ScInSe2 (R3m)

The starting structure is a calculated one from the Alexandria database (agm005111294).

Our DFT code relaxed the cell in HSE06, with our DFT code's soft PAW datasets, plane waves to 420 eV, Gaussian smearing of 0.1 eV. That geometry also served for r2SCAN+SOC (our DFT code) and the hybrid HISS+SOC (our DFT code). A copy was also relaxed with r2SCAN (our DFT code).

Computing times, on virtual CPUs of a shared AMD EPYC server
Method | k-points | One run
HSE06 (our DFT code) | 10×10×10 | 68 s on 8 CPUs
HSE06 (VASP) | 4×4×4 | not given
r2SCAN (our DFT code) | 11×11×11 | 71 s on 1 CPU
r2SCAN+SOC (our DFT code) | 11×11×11 | 1.8 min on 2 CPUs
MVS (VASP) | 11×11×11 | not given
HISS+SOC (our DFT code) | 4×4×4 | 4 min on 2 CPUs
One run is the wall time to compute the 4-atom cell from scratch, at fixed geometry with those k-points, plus any analysis of its bands, orbitals and charges, which differs between methods. Semilocal runs correct the energies, forces and stresses of HSE06 (VASP) and HISS+SOC (our DFT code) for a coarse k-mesh, and a single run's time leaves them out.

HISS is a doubly range-separated hybrid on PBE, with exact exchange only at middle range.

The crystal is trigonal (R3m). Its primitive cell in fractional coordinates:
a, b, c = 3.899, 3.899, 8.113 Å; α, β, γ = 90°, 76.1°, 60°
Sc 0 0 0
Se 0.7977 0.6011 0.8034
Se 0.2035 0.3983 0.1948
In 0.3358 0.8321 0.4963

At 0 K, PBEsol in our DFT code finds no imaginary vibration at the zone centre.

Property | HSE06 | r2SCAN | r2SCAN+SOC | HISS+SOC
Band gap (eV) | 0.51 | 0.18 | 0.18 | 0.68
Formation energy (eV/atom) | −1.340 | −1.361 | n/a | n/a
Volume per atom (Å³) | 25.66 | 25.57 | n/a | n/a

In HSE06 the gap is indirect; the valence edge is mainly Se p and In s; the conduction edge is mainly Sc d and In p.